Relaxed structures: Rb2KTlI4

One point defect at a time was put into Rb2KTlI4: K-on-Rb antisite (site 1 of 2); I vacancy (next to 1 K, 3 Rb and 2 Tl); Tl vacancy. The perfect cell has 32 atoms. Its lattice was held, and the atoms relaxed.

Rb2KTlI4 (P2/m), relaxed in PBEsol:
{"group": "P2/m", "cell": {"a": 8.719, "b": 5.031, "c": 8.722, "beta": 109.42}, "sites": [["I", "2m", 0.2629, 0, 0.7525], ["I", "2n", 0.2637, 0.5, 0.2561], ["K", "1e", 0.5, 0.5, 0], ["Rb", "1a", 0, 0, 0], ["Rb", "1f", 0, 0.5, 0.5], ["Tl", "1g", 0.5, 0, 0.5]]}

A neutral K-on-Rb antisite (site 1 of 2) in Rb2KTlI4 (P2/m), 32-atom cell, relaxed in r2SCAN:
{"group": "C2/m", "cell": {"a": 17.724, "b": 20.457, "c": 10.243, "beta": 125.26}, "sites": [["I", "4i", 0.2464, 0, 0.7543], ["I", "4i", 0.2499, 0.5, 0.7577], ["I", "8j", 0.0039, 0.1222, 0.7516], ["I", "8j", 0.004, 0.3743, 0.7446], ["I", "8j", 0.2455, 0.2494, 0.7536], ["K", "2a", 0, 0, 0], ["K", "8j", 0.2495, 0.1247, 0.0005], ["Rb", "2b", 0, 0.5, 0], ["Rb", "4g", 0, 0.2496, 0], ["Rb", "8j", 0.2497, 0.1248, 0.4988], ["Tl", "2c", 0, 0, 0.5], ["Tl", "2d", 0, 0.5, 0.5], ["Tl", "4h", 0, 0.2477, 0.5]]}

A neutral K-on-Rb antisite (site 1 of 2) in Rb2KTlI4 (P2/m), 32-atom cell, relaxed in PBEsol:
{"group": "C2/m", "cell": {"a": 17.437, "b": 20.122, "c": 10.076, "beta": 125.27}, "sites": [["I", "4i", 0.2452, 0, 0.7528], ["I", "4i", 0.2483, 0.5, 0.7558], ["I", "8j", 0.0037, 0.1223, 0.7489], ["I", "8j", 0.0039, 0.3742, 0.7423], ["I", "8j", 0.2444, 0.2495, 0.7522], ["K", "2a", 0, 0, 0], ["K", "8j", 0.2496, 0.1247, 0.0004], ["Rb", "2b", 0, 0.5, 0], ["Rb", "4g", 0, 0.2496, 0], ["Rb", "8j", 0.2497, 0.1248, 0.4989], ["Tl", "2c", 0, 0, 0.5], ["Tl", "2d", 0, 0.5, 0.5], ["Tl", "4h", 0, 0.2477, 0.5]]}

A neutral I vacancy (next to 1 K, 3 Rb and 2 Tl) in Rb2KTlI4 (P2/m), 32-atom cell, spin-polarized, relaxed in r2SCAN:
31
Lattice="5.9118 0 8.3648 -8.8621 10.2285 -0.0014 -8.8621 -10.2285 -0.0014" pbc="T T T"
K -13.277 -2.562 0.01
K -4.415 -2.552 0.011
Rb -8.84 -0.005 0.027
K -4.444 2.557 0.023
Rb -8.84 5.119 0.027
I -3.061 -5.149 2.066
I -7.287 -2.62 2.141
I -11.923 0.035 2.064
I -3.005 0.021 2.077
I -7.282 2.557 2.139
I -3.005 5.093 2.077
I -7.287 7.734 2.141
Tl -6.055 -9.783 3.992
Tl -6.055 -5.56 3.992
Rb -1.485 -2.578 4.206
Rb -10.347 -2.536 4.205
Tl -5.892 -0.052 4.199
Rb -10.318 2.557 4.181
Rb -1.453 2.557 4.225
Tl -5.892 5.166 4.199
I -4.48 2.557 6.22
I -4.491 -7.671 6.287
I -8.75 -5.125 6.309
I -4.523 -2.494 6.254
I 0.113 0.01 6.31
I -4.523 7.608 6.254
I -8.775 0.033 6.36
I -8.775 5.082 6.36
Rb -2.998 -5.021 8.306
K -7.266 2.557 8.319
Rb -2.998 10.136 8.306

A neutral I vacancy (next to 1 K, 3 Rb and 2 Tl) in Rb2KTlI4 (P2/m), 32-atom cell, spin-polarized, relaxed in PBEsol:
31
Lattice="5.8169 0 8.2278 -8.7187 10.0612 -0.0022 -8.7187 -10.0612 -0.0022" pbc="T T T"
K -13.064 -2.519 0.007
K -4.345 -2.512 0.01
Rb -8.705 -0.013 0.014
K -4.37 2.515 0.018
Rb -8.705 5.043 0.014
I -3.02 -5.057 2.042
I -11.738 0.026 2.04
I -7.151 -2.57 2.131
I -2.974 0.019 2.052
I -7.167 2.515 2.109
I -2.974 5.012 2.052
I -7.151 7.6 2.131
Tl -5.914 -9.727 3.98
Tl -5.914 -5.365 3.98
Rb -10.175 -2.498 4.13
Rb -1.457 -2.533 4.132
Tl -5.802 -0.026 4.123
Rb -10.157 2.515 4.113
Rb -1.417 2.515 4.137
Tl -5.802 5.057 4.123
I -4.471 -2.471 6.11
I -4.425 2.515 6.102
I -4.471 7.501 6.11
I -4.431 -7.546 6.163
I -8.597 -5.036 6.192
I -8.618 0.028 6.238
I 0.122 0.006 6.194
I -8.618 5.003 6.238
Rb -2.944 -4.931 8.175
K -7.185 2.515 8.206
Rb -2.944 9.961 8.175

A neutral Tl vacancy in Rb2KTlI4 (P2/m), 32-atom cell, spin-polarized, relaxed in r2SCAN:
{"group": "C2/m", "cell": {"a": 17.724, "b": 20.457, "c": 10.243, "beta": 125.26}, "sites": [["I", "4i", 0.2448, 0.5, 0.2349], ["I", "4i", 0.247, 0.5, 0.7545], ["I", "8j", 0.003, 0.3724, 0.7361], ["I", "8j", 0.005, 0.1346, 0.7492], ["I", "8j", 0.2393, 0.251, 0.7464], ["K", "8j", 0.2489, 0.1235, 0.9963], ["Rb", "2a", 0, 0, 0], ["Rb", "2b", 0, 0.5, 0], ["Rb", "4g", 0, 0.2549, 0], ["Rb", "8j", 0.2471, 0.123, 0.5011], ["Tl", "2d", 0, 0.5, 0.5], ["Tl", "4h", 0, 0.2444, 0.5]]}

A neutral Tl vacancy in Rb2KTlI4 (P2/m), 32-atom cell, spin-polarized, relaxed in PBEsol:
{"group": "C2/m", "cell": {"a": 17.437, "b": 20.122, "c": 10.076, "beta": 125.27}, "sites": [["I", "4i", 0.2446, 0.5, 0.2346], ["I", "4i", 0.2457, 0.5, 0.7527], ["I", "8j", 0.0028, 0.3722, 0.7325], ["I", "8j", 0.005, 0.1355, 0.7489], ["I", "8j", 0.2376, 0.2511, 0.7444], ["K", "8j", 0.249, 0.1236, 0.9966], ["Rb", "2a", 0, 0, 0], ["Rb", "2b", 0, 0.5, 0], ["Rb", "4g", 0, 0.2557, 0], ["Rb", "8j", 0.2468, 0.1231, 0.5008], ["Tl", "2d", 0, 0.5, 0.5], ["Tl", "4h", 0, 0.2452, 0.5]]}
